Relaxed structures: MgZr3

In MgZr3, a fraction x of the Mg atoms was replaced by Cd. Every composition used one cell of 8 atoms with 2 of these sites, and the atoms and the lattice relaxed.

MgZr3 (Fmmm), relaxed in r2SCAN (VASP):
{"group": "Fmmm", "cell": {"a": 6.272, "b": 6.277, "c": 9.143}, "sites": [["Mg", "4a", 0, 0, 0], ["Zr", "4b", 0, 0, 0.5], ["Zr", "8f", 0.25, 0.25, 0.25]]}

MgZr3 (Fmmm), relaxed in PBEsol (GPAW):
{"group": "Fmmm", "cell": {"a": 6.192, "b": 6.194, "c": 8.991}, "sites": [["Mg", "4a", 0, 0, 0], ["Zr", "4b", 0, 0, 0.5], ["Zr", "8f", 0.25, 0.25, 0.25]]}

MgZr3 (Fmmm), relaxed in OFR2 (VASP):
{"group": "Fmmm", "cell": {"a": 6.227, "b": 6.229, "c": 9.067}, "sites": [["Mg", "4a", 0, 0, 0], ["Zr", "4b", 0, 0, 0.5], ["Zr", "8f", 0.25, 0.25, 0.25]]}

MgCdZr6 (Cmmm), relaxed in PBEsol (GPAW):
{"group": "Cmmm", "cell": {"a": 6.161, "b": 9.007, "c": 6.158}, "sites": [["Cd", "2a", 0, 0, 0], ["Mg", "2c", 0, 0.5, 0.5], ["Zr", "2b", 0, 0.5, 0], ["Zr", "2d", 0, 0, 0.5], ["Zr", "8m", 0.25, 0.25, 0.2485]]}

MgCdZr6 (Cmmm), relaxed in OFR2 (VASP):
{"group": "Cmmm", "cell": {"a": 6.197, "b": 9.088, "c": 6.191}, "sites": [["Cd", "2a", 0, 0, 0], ["Mg", "2c", 0, 0.5, 0.5], ["Zr", "2b", 0, 0.5, 0], ["Zr", "2d", 0, 0, 0.5], ["Zr", "8m", 0.25, 0.25, 0.2489]]}

CdZr3 (Fmmm), relaxed in r2SCAN (VASP):
{"group": "Fmmm", "cell": {"a": 6.195, "b": 6.197, "c": 9.226}, "sites": [["Cd", "4a", 0, 0, 0], ["Zr", "4b", 0, 0, 0.5], ["Zr", "8f", 0.25, 0.25, 0.25]]}

CdZr3 (Fmmm), relaxed in PBEsol (GPAW):
{"group": "Fmmm", "cell": {"a": 6.116, "b": 6.118, "c": 9.047}, "sites": [["Cd", "4a", 0, 0, 0], ["Zr", "4b", 0, 0, 0.5], ["Zr", "8f", 0.25, 0.25, 0.25]]}

CdZr3 (Fmmm), relaxed in OFR2 (VASP):
{"group": "Fmmm", "cell": {"a": 6.149, "b": 6.152, "c": 9.134}, "sites": [["Cd", "4a", 0, 0, 0], ["Zr", "4b", 0, 0, 0.5], ["Zr", "8f", 0.25, 0.25, 0.25]]}
